Relaxed structures: CrRu3

In CrRu3, every Cr atom was replaced by Fe, Mo or Ta. Each began in the structure of CrRu3, and the atoms and the lattice relaxed within its symmetry.

CrRu3 (Pmm2), relaxed in r2SCAN (VASP):
{"group": "Pmm2", "cell": {"a": 2.69, "b": 4.212, "c": 4.615}, "sites": [["Cr", "1a", 0, 0, 0.9997], ["Ru", "1b", 0, 0.5, 0.3262], ["Ru", "1c", 0.5, 0, 0.494], ["Ru", "1d", 0.5, 0.5, 0.84]]}

CrRu3 (Pmm2), relaxed in PBEsol (VASP):
{"group": "Pmm2", "cell": {"a": 2.674, "b": 4.195, "c": 4.591}, "sites": [["Cr", "1a", 0, 0, 0.9992], ["Ru", "1b", 0, 0.5, 0.3267], ["Ru", "1c", 0.5, 0, 0.4947], ["Ru", "1d", 0.5, 0.5, 0.8393]]}

CrRu3 (Pmm2), relaxed in MS-PBEl (VASP):
{"group": "Pmm2", "cell": {"a": 2.682, "b": 4.207, "c": 4.605}, "sites": [["Cr", "1a", 0, 0, 0.999], ["Ru", "1b", 0, 0.5, 0.3266], ["Ru", "1c", 0.5, 0, 0.495], ["Ru", "1d", 0.5, 0.5, 0.8393]]}

FeRu3 (Pmm2), relaxed in PBEsol (VASP):
{"group": "Pmm2", "cell": {"a": 2.652, "b": 4.148, "c": 4.566}, "sites": [["Fe", "1a", 0, 0, 0.9958], ["Ru", "1b", 0, 0.5, 0.323], ["Ru", "1c", 0.5, 0, 0.5006], ["Ru", "1d", 0.5, 0.5, 0.8406]]}

FeRu3 (Pmm2), relaxed in MS-PBEl (VASP):
{"group": "Pmm2", "cell": {"a": 2.659, "b": 4.16, "c": 4.582}, "sites": [["Fe", "1a", 0, 0, 0.9955], ["Ru", "1b", 0, 0.5, 0.3231], ["Ru", "1c", 0.5, 0, 0.5009], ["Ru", "1d", 0.5, 0.5, 0.8404]]}

MoRu3 (Pmm2), relaxed in r2SCAN (VASP):
{"group": "Pmm2", "cell": {"a": 2.75, "b": 4.332, "c": 4.717}, "sites": [["Mo", "1a", 0, 0, 0.0002], ["Ru", "1b", 0, 0.5, 0.3371], ["Ru", "1c", 0.5, 0, 0.4907], ["Ru", "1d", 0.5, 0.5, 0.832]]}

MoRu3 (Pmm2), relaxed in PBEsol (VASP):
{"group": "Pmm2", "cell": {"a": 2.73, "b": 4.309, "c": 4.692}, "sites": [["Mo", "1a", 0, 0, 0], ["Ru", "1b", 0, 0.5, 0.3365], ["Ru", "1c", 0.5, 0, 0.4919], ["Ru", "1d", 0.5, 0.5, 0.8314]]}

MoRu3 (Pmm2), relaxed in MS-PBEl (VASP):
{"group": "Pmm2", "cell": {"a": 2.741, "b": 4.327, "c": 4.705}, "sites": [["Mo", "1a", 0, 0, 0.9995], ["Ru", "1b", 0, 0.5, 0.3376], ["Ru", "1c", 0.5, 0, 0.4914], ["Ru", "1d", 0.5, 0.5, 0.8315]]}

TaRu3 (Pmm2), relaxed in r2SCAN (VASP):
{"group": "Pmm2", "cell": {"a": 2.855, "b": 4.371, "c": 4.684}, "sites": [["Ru", "1b", 0, 0.5, 0.35], ["Ru", "1c", 0.5, 0, 0.4816], ["Ru", "1d", 0.5, 0.5, 0.8448], ["Ta", "1a", 0, 0, 0.9835]]}

TaRu3 (Pmm2), relaxed in PBEsol (VASP):
{"group": "Pmm2", "cell": {"a": 2.827, "b": 4.35, "c": 4.67}, "sites": [["Ru", "1b", 0, 0.5, 0.3487], ["Ru", "1c", 0.5, 0, 0.483], ["Ru", "1d", 0.5, 0.5, 0.8422], ["Ta", "1a", 0, 0, 0.986]]}

TaRu3 (Pmm2), relaxed in MS-PBEl (VASP):
{"group": "Pmm2", "cell": {"a": 2.839, "b": 4.365, "c": 4.676}, "sites": [["Ru", "1b", 0, 0.5, 0.3486], ["Ru", "1c", 0.5, 0, 0.4829], ["Ru", "1d", 0.5, 0.5, 0.8442], ["Ta", "1a", 0, 0, 0.9842]]}

TaRu3 (Pmm2), held on the lattice of CrRu3, relaxed in r2SCAN (VASP):
{"group": "Pmm2", "cell": {"a": 2.69, "b": 4.212, "c": 4.615}, "sites": [["Ru", "1b", 0, 0.5, 0.345], ["Ru", "1c", 0.5, 0, 0.4866], ["Ru", "1d", 0.5, 0.5, 0.8371], ["Ta", "1a", 0, 0, 0.9912]]}

TaRu3 (Pmm2), held on the lattice of CrRu3, relaxed in PBEsol (VASP):
{"group": "Pmm2", "cell": {"a": 2.674, "b": 4.195, "c": 4.591}, "sites": [["Ru", "1b", 0, 0.5, 0.3439], ["Ru", "1c", 0.5, 0, 0.4882], ["Ru", "1d", 0.5, 0.5, 0.8355], ["Ta", "1a", 0, 0, 0.9923]]}

TaRu3 (Pmm2), held on the lattice of CrRu3, relaxed in MS-PBEl (VASP):
{"group": "Pmm2", "cell": {"a": 2.682, "b": 4.207, "c": 4.605}, "sites": [["Ru", "1b", 0, 0.5, 0.3439], ["Ru", "1c", 0.5, 0, 0.4881], ["Ru", "1d", 0.5, 0.5, 0.8363], ["Ta", "1a", 0, 0, 0.9917]]}
